Relaxed structures: Fe2Mn3Pt2Ni

Biaxial strain was applied to Fe2Mn3Pt2Ni in the (001) plane. Positive strain is tensile. Indices refer to the conventional cell of the ordered crystal (Pmm2). On the tetragonal axes of the simpler crystal in which Mn and Ni aren't told apart, (001) is of the type {001}. The atoms and the rest of the lattice relaxed, so that the only stress is the imposed one.

Fe2Mn3Pt2Ni (Pmm2), spin-polarized, relaxed in PBEsol (VASP):
{"group": "Pmm2", "cell": {"a": 2.888, "b": 5.703, "c": 5.953}, "sites": [["Fe", "2g", 0, 0.2554, 0.496], ["Mn", "1c", 0.5, 0, 0.717], ["Mn", "1d", 0.5, 0.5, 0.272], ["Mn", "1d", 0.5, 0.5, 0.732], ["Ni", "1c", 0.5, 0, 0.289], ["Pt", "2g", 0, 0.2448, 0.999]]}

Fe2Mn3Pt2Ni (Pmm2), -1.5% biaxial strain in the (001) plane, spin-polarized, relaxed in PBEsol (VASP):
{"group": "Pmm2", "cell": {"a": 2.845, "b": 5.618, "c": 6.102}, "sites": [["Fe", "2g", 0, 0.2543, 0.4962], ["Mn", "1c", 0.5, 0, 0.7179], ["Mn", "1d", 0.5, 0.5, 0.2734], ["Mn", "1d", 0.5, 0.5, 0.7308], ["Ni", "1c", 0.5, 0, 0.2879], ["Pt", "2g", 0, 0.2459, 0.9987]]}

Fe2Mn3Pt2Ni (Pmm2), +1.5% biaxial strain in the (001) plane, spin-polarized, relaxed in PBEsol (VASP):
{"group": "Pmm2", "cell": {"a": 2.932, "b": 5.789, "c": 5.816}, "sites": [["Fe", "2g", 0, 0.2564, 0.4959], ["Mn", "1c", 0.5, 0, 0.7167], ["Mn", "1d", 0.5, 0.5, 0.2705], ["Mn", "1d", 0.5, 0.5, 0.7334], ["Ni", "1c", 0.5, 0, 0.2891], ["Pt", "2g", 0, 0.2436, 0.9993]]}

Fe2Mn3Pt2Ni (Pmm2), +3% biaxial strain in the (001) plane, spin-polarized, relaxed in PBEsol (VASP):
{"group": "Pmm2", "cell": {"a": 2.975, "b": 5.874, "c": 5.692}, "sites": [["Fe", "2g", 0, 0.2569, 0.4956], ["Mn", "1c", 0.5, 0, 0.7178], ["Mn", "1d", 0.5, 0.5, 0.2687], ["Mn", "1d", 0.5, 0.5, 0.7352], ["Ni", "1c", 0.5, 0, 0.2881], ["Pt", "2g", 0, 0.2425, 0.9995]]}

Fe2Mn3Pt2Ni (Pmm2), +3% biaxial strain in the (001) plane, other dimensions held, spin-polarized, relaxed in PBEsol (VASP):
{"group": "Pmm2", "cell": {"a": 2.975, "b": 5.874, "c": 5.951}, "sites": [["Fe", "2g", 0, 0.2522, 0.4935], ["Mn", "1c", 0.5, 0, 0.721], ["Mn", "1d", 0.5, 0.5, 0.2714], ["Mn", "1d", 0.5, 0.5, 0.7356], ["Ni", "1c", 0.5, 0, 0.2851], ["Pt", "2g", 0, 0.2444, 0.9999]]}
